Computed properties of LiNa2F4 (Fd-3m)

LiNa2F4 was derived from LiAg2F4 (Fd-3m) by replacing Ag by Na.

Method
The geometry is from r2SCAN (VASP, 520 eV cutoff) under symmetry constraints. Values from PBEsol (Quantum ESPRESSO) and the machine-learned potential SevenNet-l3i5 follow a separate relaxation.

Computing times, on virtual CPUs of a shared Intel Xeon server
Method | k-points | One run
r2SCAN (VASP) | 6×6×6 | not given
PBEsol (Quantum ESPRESSO) | 6×6×6 | 89 s on 4 CPUs
SevenNet-l3i5 | n/a | 1 s on 1 CPU
One run is the wall time to compute the 14-atom cell from scratch, at fixed geometry with those k-points, plus any analysis of its bands, orbitals and charges, which differs between methods.

The density of states is a broadened average over interpolated bands, and can be 20% or more from the value at the Fermi level itself.

Properties
Method | Formation energy (eV/atom) | Volume per atom (Å³) | Bulk modulus (GPa) | Density of states within 0.4 eV of E_F (states/eV per atom)
r2SCAN | −2.464 | 12.52 | n/a | 1.77
PBEsol | −2.249 | 13.05 | n/a | 1.83
SevenNet-l3i5 | −2.366 | 13.47 | 35 | n/a

It has no band gap in r2SCAN, and the states at the Fermi level are mainly F p.

Stability
At 0 K, SevenNet-l3i5 finds no imaginary vibration at the zone centre.

Structure
{"space_group": "Fd-3m (No. 227, origin choice 1)", "abc_angstrom": [8.884, 8.884, 8.884], "angles": [90, 90, 90], "sites": [["Li", "8b", 0, 0, 0.5], ["F", "32e", 0.1227, 0.1227, 0.3773], ["Na", "16c", 0.125, 0.125, 0.125]]}